Relaxed structures: Rh4CoAl5

In Rh4CoAl5, one Co atom in 4 was replaced by Ni, Ru or Au. All runs used one cell of 40 atoms, in which the atoms and the lattice relaxed.

Rh4CoAl5 (P4/mmm), spin-polarized, relaxed in PBEsol:
{"group": "P4/mmm", "cell": {"a": 2.95, "c": 14.677}, "sites": [["Al", "1d", 0.5, 0.5, 0.5], ["Al", "2h", 0.5, 0.5, 0.0919], ["Al", "2h", 0.5, 0.5, 0.296], ["Co", "1a", 0, 0, 0], ["Rh", "2g", 0, 0, 0.1951], ["Rh", "2g", 0, 0, 0.3984]]}

Ni substituting for Co in Rh4CoAl5 (P4/mmm), 1 in 4, spin-polarized, relaxed in PBEsol:
{"group": "I4/mmm", "cell": {"a": 5.908, "c": 29.326}, "sites": [["Al", "8f", 0.25, 0.25, 0.25], ["Al", "16m", 0.2487, 0.2487, 0.4539], ["Al", "16m", 0.2497, 0.2497, 0.148], ["Co", "2b", 0, 0, 0.5], ["Co", "4c", 0, 0.5, 0], ["Ni", "2a", 0, 0, 0], ["Rh", "4e", 0, 0, 0.0972], ["Rh", "4e", 0, 0, 0.1993], ["Rh", "4e", 0, 0, 0.3009], ["Rh", "4e", 0, 0, 0.4022], ["Rh", "8g", 0, 0.5, 0.0974], ["Rh", "8g", 0, 0.5, 0.1991]]}

Ni substituting for Co in Rh4CoAl5 (P4/mmm), 1 in 4, spin-polarized, relaxed in r2SCAN (doubtful):
{"group": "I4/mmm", "cell": {"a": 5.918, "c": 29.465}, "sites": [["Al", "8f", 0.25, 0.25, 0.25], ["Al", "16m", 0.2481, 0.2481, 0.4538], ["Al", "16m", 0.2496, 0.2496, 0.148], ["Co", "2b", 0, 0, 0.5], ["Co", "4c", 0, 0.5, 0], ["Ni", "2a", 0, 0, 0], ["Rh", "4e", 0, 0, 0.0974], ["Rh", "4e", 0, 0, 0.1994], ["Rh", "4e", 0, 0, 0.3008], ["Rh", "4e", 0, 0, 0.4019], ["Rh", "8g", 0, 0.5, 0.0977], ["Rh", "8g", 0, 0.5, 0.1993]]}

Ru substituting for Co in Rh4CoAl5 (P4/mmm), 1 in 4, spin-polarized, relaxed in PBEsol:
{"group": "I4/mmm", "cell": {"a": 5.904, "c": 29.501}, "sites": [["Al", "8f", 0.25, 0.25, 0.25], ["Al", "16m", 0.2474, 0.2474, 0.4532], ["Al", "16m", 0.2496, 0.2496, 0.1485], ["Co", "2b", 0, 0, 0.5], ["Co", "4c", 0, 0.5, 0], ["Rh", "4e", 0, 0, 0.099], ["Rh", "4e", 0, 0, 0.1997], ["Rh", "4e", 0, 0, 0.3007], ["Rh", "4e", 0, 0, 0.4018], ["Rh", "8g", 0, 0.5, 0.0982], ["Rh", "8g", 0, 0.5, 0.1995], ["Ru", "2a", 0, 0, 0]]}

Ru substituting for Co in Rh4CoAl5 (P4/mmm), 1 in 4, spin-polarized, relaxed in r2SCAN:
{"group": "I4/mmm", "cell": {"a": 5.917, "c": 29.556}, "sites": [["Al", "8f", 0.25, 0.25, 0.25], ["Al", "16m", 0.2477, 0.2477, 0.4532], ["Al", "16m", 0.2497, 0.2497, 0.1485], ["Co", "2b", 0, 0, 0.5], ["Co", "4c", 0, 0.5, 0], ["Rh", "4e", 0, 0, 0.0992], ["Rh", "4e", 0, 0, 0.1997], ["Rh", "4e", 0, 0, 0.3006], ["Rh", "4e", 0, 0, 0.4017], ["Rh", "8g", 0, 0.5, 0.0982], ["Rh", "8g", 0, 0.5, 0.1995], ["Ru", "2a", 0, 0, 0]]}

Au substituting for Co in Rh4CoAl5 (P4/mmm), 1 in 4, spin-polarized, relaxed in PBEsol:
{"group": "I4/mmm", "cell": {"a": 5.943, "c": 29.434}, "sites": [["Al", "8f", 0.25, 0.25, 0.25], ["Al", "16m", 0.2398, 0.2398, 0.4521], ["Al", "16m", 0.2484, 0.2484, 0.1489], ["Au", "2a", 0, 0, 0], ["Co", "2b", 0, 0, 0.5], ["Co", "4c", 0, 0.5, 0], ["Rh", "4e", 0, 0, 0.098], ["Rh", "4e", 0, 0, 0.1997], ["Rh", "4e", 0, 0, 0.3004], ["Rh", "4e", 0, 0, 0.3999], ["Rh", "8g", 0, 0.5, 0.098], ["Rh", "8g", 0, 0.5, 0.1994]]}

Au substituting for Co in Rh4CoAl5 (P4/mmm), 1 in 4, spin-polarized, relaxed in r2SCAN (doubtful):
{"group": "I4/mmm", "cell": {"a": 5.927, "c": 29.892}, "sites": [["Al", "8f", 0.25, 0.25, 0.25], ["Al", "16m", 0.2396, 0.2396, 0.4515], ["Al", "16m", 0.2484, 0.2484, 0.1493], ["Au", "2a", 0, 0, 0], ["Co", "2b", 0, 0, 0.5], ["Co", "4c", 0, 0.5, 0], ["Rh", "4e", 0, 0, 0.0992], ["Rh", "4e", 0, 0, 0.2003], ["Rh", "4e", 0, 0, 0.3], ["Rh", "4e", 0, 0, 0.3989], ["Rh", "8g", 0, 0.5, 0.0993], ["Rh", "8g", 0, 0.5, 0.1999]]}
